Relaxed structures: PtSiS

In PtSiS, every Pt atom was replaced by Ni or Pd. Each began in the structure of PtSiS, and the atoms and the lattice relaxed within its symmetry.

PtSiS (Pca21), relaxed in HSE06 (VASP):
{"group": "Pca2_1", "cell": {"a": 5.763, "b": 5.844, "c": 5.714}, "sites": [["Pt", "4a", 0.0097, 0.2416, 0.9997], ["S", "4a", 0.1111, 0.6411, 0.104], ["Si", "4a", 0.1084, 0.1316, 0.3891]]}

PtSiS (Pca21), relaxed in MS-B86bl (VASP):
{"group": "Pca2_1", "cell": {"a": 5.783, "b": 5.856, "c": 5.736}, "sites": [["Pt", "4a", 0.0088, 0.2423, 0.9997], ["S", "4a", 0.1111, 0.6407, 0.1046], ["Si", "4a", 0.1094, 0.1315, 0.3885]]}

NiSiS (Pca21), relaxed in HSE06 (VASP):
{"group": "Pca2_1", "cell": {"a": 5.469, "b": 5.539, "c": 5.427}, "sites": [["Ni", "4a", 0.0023, 0.2543, 0.996], ["S", "4a", 0.1179, 0.6362, 0.1115], ["Si", "4a", 0.1124, 0.1264, 0.3854]]}

NiSiS (Pca21), relaxed in PBEsol (VASP):
{"group": "Pca2_1", "cell": {"a": 5.457, "b": 5.513, "c": 5.415}, "sites": [["Ni", "4a", 0.0006, 0.2562, 0.9959], ["S", "4a", 0.1193, 0.6334, 0.1133], ["Si", "4a", 0.115, 0.126, 0.3837]]}

NiSiS (Pca21), relaxed in r2SCAN (VASP):
{"group": "Pca2_1", "cell": {"a": 5.501, "b": 5.57, "c": 5.458}, "sites": [["Ni", "4a", 0.0025, 0.2531, 0.9958], ["S", "4a", 0.1178, 0.6347, 0.111], ["Si", "4a", 0.112, 0.1275, 0.386]]}

NiSiS (Pca21), relaxed in MS-B86bl (VASP):
{"group": "Pca2_1", "cell": {"a": 5.497, "b": 5.557, "c": 5.452}, "sites": [["Ni", "4a", 0.0016, 0.2553, 0.9959], ["S", "4a", 0.1181, 0.6352, 0.1118], ["Si", "4a", 0.1134, 0.1264, 0.3851]]}

PdSiS (Pca21), relaxed in HSE06 (VASP):
{"group": "Pca2_1", "cell": {"a": 5.765, "b": 5.889, "c": 5.699}, "sites": [["Pd", "4a", 0.0112, 0.2423, 0.9981], ["S", "4a", 0.1125, 0.6421, 0.1019], ["Si", "4a", 0.1032, 0.1315, 0.3928]]}

PdSiS (Pca21), relaxed in PBEsol (VASP):
{"group": "Pca2_1", "cell": {"a": 5.756, "b": 5.849, "c": 5.692}, "sites": [["Pd", "4a", 0.0097, 0.2448, 0.9979], ["S", "4a", 0.1143, 0.6399, 0.1039], ["Si", "4a", 0.1054, 0.1314, 0.391]]}

PdSiS (Pca21), relaxed in MS-B86bl (VASP):
{"group": "Pca2_1", "cell": {"a": 5.795, "b": 5.912, "c": 5.728}, "sites": [["Pd", "4a", 0.0104, 0.2427, 0.9982], ["S", "4a", 0.1123, 0.6419, 0.1024], ["Si", "4a", 0.1044, 0.131, 0.3922]]}

NiSiS (Pca21), held on the lattice of PtSiS, relaxed in HSE06 (VASP):
{"group": "Pca2_1", "cell": {"a": 5.763, "b": 5.844, "c": 5.714}, "sites": [["Ni", "4a", 0.0034, 0.2474, 0.9954], ["S", "4a", 0.1145, 0.6425, 0.108], ["Si", "4a", 0.1072, 0.1298, 0.3894]]}

NiSiS (Pca21), held on the lattice of PtSiS, relaxed in PBEsol (VASP):
{"group": "Pca2_1", "cell": {"a": 5.761, "b": 5.828, "c": 5.714}, "sites": [["Ni", "4a", 0.0017, 0.2506, 0.995], ["S", "4a", 0.1169, 0.6379, 0.11], ["Si", "4a", 0.1097, 0.1297, 0.3878]]}

NiSiS (Pca21), held on the lattice of PtSiS, relaxed in r2SCAN (VASP):
{"group": "Pca2_1", "cell": {"a": 5.798, "b": 5.885, "c": 5.745}, "sites": [["Ni", "4a", 0.0045, 0.2452, 0.9952], ["S", "4a", 0.1147, 0.6409, 0.1075], ["Si", "4a", 0.1065, 0.131, 0.3901]]}

NiSiS (Pca21), held on the lattice of PtSiS, relaxed in MS-B86bl (VASP):
{"group": "Pca2_1", "cell": {"a": 5.783, "b": 5.856, "c": 5.736}, "sites": [["Ni", "4a", 0.002, 0.2482, 0.9958], ["S", "4a", 0.1144, 0.6407, 0.1084], ["Si", "4a", 0.1088, 0.1296, 0.3887]]}
